Relaxed structures: GaVGe2

In GaVGe2, every Ge atom was replaced by Si or Sn. Each began in the structure of GaVGe2, and the atoms and the lattice relaxed within its symmetry.

GaVGe2 (R3m), unstable to distortion according to a learned potential, relaxed in rev-vdW-DF2 (VASP):
{"group": "R3m", "cell": {"a": 2.834, "c": 29.164}, "sites": [["Ga", "3a", 0, 0, 0.9706], ["Ge", "3a", 0, 0, 0.3894], ["Ge", "3a", 0, 0, 0.825], ["V", "3a", 0, 0, 0.565]]}

GaVSn2 (R3m), held on the lattice of GaVGe2, relaxed in rev-vdW-DF2 (VASP):
{"group": "R3m", "cell": {"a": 2.833, "c": 29.163}, "sites": [["Ga", "3a", 0, 0, 0.9694], ["Sn", "3a", 0, 0, 0.3886], ["Sn", "3a", 0, 0, 0.8241], ["V", "3a", 0, 0, 0.568]]}
